Relaxed structures: FePtNi2

Biaxial strain was applied to FePtNi2 in the (001) plane. Positive strain is tensile. Indices refer to the conventional cell of the ordered crystal (Pmmm). On the tetragonal axes of the simpler crystal in which Fe and Pt aren't told apart, (001) is of the type {100}. The atoms and the rest of the lattice relaxed, so that the only stress is the imposed one.

FePtNi2 (Pmmm), -2.4% biaxial strain in the (001) plane, spin-polarized, relaxed in LDA (VASP):
{"group": "Pmmm", "cell": {"a": 2.52, "b": 3.39, "c": 5.311}, "sites": [["Fe", "1a", 0, 0, 0], ["Ni", "2t", 0.5, 0.5, 0.2283], ["Pt", "1c", 0, 0, 0.5]]}

FePtNi2 (Pmmm), -1.2% biaxial strain in the (001) plane, spin-polarized, relaxed in LDA (VASP):
{"group": "Pmmm", "cell": {"a": 2.551, "b": 3.432, "c": 5.238}, "sites": [["Fe", "1a", 0, 0, 0], ["Ni", "2t", 0.5, 0.5, 0.2302], ["Pt", "1c", 0, 0, 0.5]]}

FePtNi2 (Pmmm), +1.2% biaxial strain in the (001) plane, spin-polarized, relaxed in LDA (VASP):
{"group": "Pmmm", "cell": {"a": 2.613, "b": 3.515, "c": 5.118}, "sites": [["Fe", "1a", 0, 0, 0], ["Ni", "2t", 0.5, 0.5, 0.2342], ["Pt", "1c", 0, 0, 0.5]]}

FePtNi2 (Pmmm), +2.4% biaxial strain in the (001) plane, spin-polarized, relaxed in LDA (VASP):
{"group": "Pmmm", "cell": {"a": 2.644, "b": 3.557, "c": 5.066}, "sites": [["Fe", "1a", 0, 0, 0], ["Ni", "2t", 0.5, 0.5, 0.2364], ["Pt", "1c", 0, 0, 0.5]]}

FePtNi2 (Pmmm), +2.4% biaxial strain in the (001) plane, other dimensions held, spin-polarized, relaxed in LDA (VASP):
{"group": "Pmmm", "cell": {"a": 2.644, "b": 3.557, "c": 5.174}, "sites": [["Fe", "1a", 0, 0, 0], ["Ni", "2t", 0.5, 0.5, 0.2348], ["Pt", "1c", 0, 0, 0.5]]}
